Orthorhombic Fe2Nb2O7 from first principles

The starting structure is that of Cd2Nb2O7 (Ima2), with Cd replaced by Fe.

Method
VASP relaxed the atoms and the lattice in PBE+U, with PBE PAW potentials (O, Fe_pv, Nb_pv), a 520 eV cutoff, Gaussian smearing of 0.05 eV, U = 5.3 eV on Fe d and 4×4×4 k-points along the computed cell's own vectors. r2SCAN was run once at that geometry, with no U, from the same starting spins. The spins are collinear and spin–orbit coupling is left out, so no moment has an orbital part. An atom's moment is the part within a sphere round it, so the atoms' moments needn't add up to the cell's. In a test, such moments on V to Ni lay typically 0.2 to 0.4 μB from measured ordered moments. In a test, a search of spin orders like the one below ended with antiparallel spins for three in four known antiferromagnets, and with parallel ones for seven in eight ferromagnets.

Computing times, on virtual CPUs of a shared Intel Xeon server
Method | k-points | Work | Runs | Total CPU time
PBE+U (VASP) | 4×4×4 | 1 cell of 22 atoms, relaxed | 7 | 7.9 h
r2SCAN (VASP) | 4×4×4 | 1 cell of 22 atoms, fixed geometry | 1 | 1.8 h
A total includes any relaxation, mostly from another method's geometry, and further runs for band edges, spin states, other properties or references, whose cells and meshes can differ.

The atoms moved far, or the cell changed much in shape, as it relaxed. So its bonds may not be those of the starting structure. The PBE+U formation energy is against the pure elements, each relaxed by the same method but with no U on Fe. It includes the fitted corrections of Wang et al. (2021) that the Materials Project uses: −0.687 eV for each O and −2.256 eV for each Fe. In a test on known compounds, such values lay typically 0.05 eV per atom from measured enthalpies, and over 0.18 in one case of ten. It doesn't show whether the crystal is stable against other compounds.

Structure
The crystal is orthorhombic (Ima2). Its 22-atom cell in fractional coordinates:
a, b, c = 7.631, 7.631, 7.631 Å; α, β, γ = 123.2°, 87.15°, 120.14°
O 0.0624 0.6443 0.3309
O 0.4367 0.2514 0.6853
O 0.9563 0.7648 0.6915
O 0.2889 0.743 0.0459
O 0.0624 0.2315 0.9181
O 0.673 0.2268 0.3167
O 0.9102 0.3563 0.6833
O 0.5661 0.7514 0.3147
O 0.9102 0.7268 0.0539
O 0.6972 0.243 0.9541
O 0.3134 0.7315 0.6691
O 0.673 0.8563 0.9461
O 0.3134 0.1443 0.0819
O 0.0734 0.2648 0.3085
Fe 0.3898 0.5166 0.3732
Fe 0.5618 0.5618 0
Fe 0.5618 0.0618 0.5
Fe 0.1435 0.0166 0.6268
Nb 0.0204 0.4962 0.0242
Nb 0.9571 0.9571 0
Nb 0.9571 0.4571 0.5
Nb 0.4719 0.9962 0.9758

Spin moments in μB, in the same order of atoms:
PBE+U: 0.02 0.01 0.01 0.00 0.02 −0.01 −0.01 0.01 −0.01 0.00 0.02 −0.01 0.02 0.01 3.69 −3.73 −3.73 3.69 0.01 0.00 0.00 0.01
r2SCAN: 0.03 −0.01 0.03 −0.01 0.03 −0.03 −0.03 −0.01 −0.03 −0.01 0.03 −0.03 0.03 0.03 3.53 −3.61 −3.61 3.53 0.02 0.03 0.03 0.02

Results
Net spin moment of the 22-atom cell: PBE+U gives 0.00 μB, r2SCAN gives 0.00 μB
Formation energy: PBE+U gives −2.424 eV/atom
Volume: PBE+U gives 13.89 Å³ per atom

In PBE+U the state given has antiparallel spins that cancel, and a gap at the computed k-points. Its spins started with sizes of 5 μB on Fe. The crystal was first relaxed from a start with parallel spins, and two other patterns of signs were then tried at that geometry. The lower lay 29 meV per atom of Fe below the first state, so it was relaxed in its turn and is the one given. The first had parallel spins, with a net moment of 16.00 μB for this cell. An order that wasn't tried may lie lower. The relaxation kept the symmetry of the atoms and their starting spins. Any distortions of under 0.02 Å were then averaged out.